Relaxed structures: GeSi2N4

In GeSi2N4, one N atom in 16 (site 4 of 8) was replaced by C, O or S. All runs used one cell of 28 atoms, in which the atoms and the lattice relaxed.

C substituting for N (site 4 of 8) in GeSi2N4 (Pm), 1 in 16, spin-polarized, relaxed in PBE (VASP):
28
Lattice="0 -6.0101 0 -3.9035 0 6.7884 -3.9263 3.005 -6.8016" pbc="T T T"
N -5.01 -1.503 -4.65
N -5.027 1.503 -4.63
Ge -4.176 -3.003 -4.036
Ge -4.176 -0.002 -4.036
N -3.906 -2.985 -2.211
N -3.906 -0.02 -2.211
N -1.417 -4.508 -2.01
N -1.4 -1.503 -2.004
Si -2.273 -3.001 -1.561
Si -2.273 -0.004 -1.561
Si -5.363 -2.968 -1.247
Si -5.363 -0.037 -1.247
N -5.405 -1.503 -0.314
C -5.368 1.503 -0.286
N -2.491 -3.006 0.202
N -2.491 0.001 0.202
Si -2.503 -4.508 1.164
Si -2.508 -1.503 1.16
Ge -5.531 -1.503 1.535
Ge -5.498 1.503 1.593
N -6.376 -3 2.113
N -6.376 -0.005 2.113
N -3.809 -4.508 2.314
N -3.839 -1.503 2.279
Si -3.689 -1.503 4.031
Si -3.695 -4.508 4.052
N -2.875 -3.008 4.531
N -2.875 0.003 4.531

O substituting for N (site 4 of 8) in GeSi2N4 (Pm), 1 in 16, relaxed in PBE (VASP):
28
Lattice="0 -5.9618 0 -3.8795 0 6.819 -3.9967 2.9809 -6.8877" pbc="T T T"
N -5.038 -1.49 -4.755
N -5.08 1.49 -4.701
Ge -4.206 -2.975 -4.101
Ge -4.206 -0.006 -4.101
N -3.955 -2.968 -2.253
N -3.955 -0.013 -2.253
N -1.457 -4.471 -2.027
N -1.441 -1.49 -2.027
Si -2.319 -2.977 -1.577
Si -2.319 -0.004 -1.577
Si -5.43 -2.949 -1.35
Si -5.43 -0.032 -1.35
O -5.52 1.49 -0.626
N -5.462 -1.49 -0.356
N -2.517 -2.983 0.194
N -2.517 0.002 0.194
Si -2.487 -4.471 1.179
Si -2.498 -1.49 1.169
Ge -5.527 -1.49 1.523
Ge -5.431 1.49 1.616
N -6.366 -2.976 2.128
N -6.366 -0.005 2.128
N -3.834 -1.49 2.286
N -3.734 -4.471 2.379
Si -3.703 -1.49 4.045
Si -3.698 -4.471 4.097
N -2.885 -2.983 4.577
N -2.885 0.002 4.577

S substituting for N (site 4 of 8) in GeSi2N4 (Pm), 1 in 16, relaxed in PBE (VASP):
28
Lattice="0 -6.0585 0 -3.8233 0 6.9028 -4.0038 3.0293 -7.0079" pbc="T T T"
N -4.992 -1.515 -4.847
N -5.017 1.515 -4.825
Ge -4.214 -3.031 -4.14
Ge -4.214 0.002 -4.14
N -3.93 -3.061 -2.285
N -3.93 0.032 -2.285
N -1.414 -4.544 -2.106
N -1.44 -1.515 -2.079
Si -2.28 -3.033 -1.627
Si -2.28 0.003 -1.627
Si -5.447 -2.753 -1.506
Si -5.447 -0.276 -1.506
N -5.484 -1.515 -0.299
S -5.943 1.515 -0.322
N -2.426 -3.033 0.163
N -2.426 0.004 0.163
Si -2.403 -4.544 1.129
Si -2.424 -1.515 1.141
Ge -5.465 -1.515 1.574
Ge -5.449 1.515 1.821
N -3.71 -4.544 2.288
N -6.275 -3.003 2.273
N -3.756 -1.515 2.269
N -6.275 -0.026 2.273
Si -3.603 -4.544 4.044
Si -3.664 -1.515 4.028
N -2.838 -3.025 4.48
N -2.838 -0.004 4.48
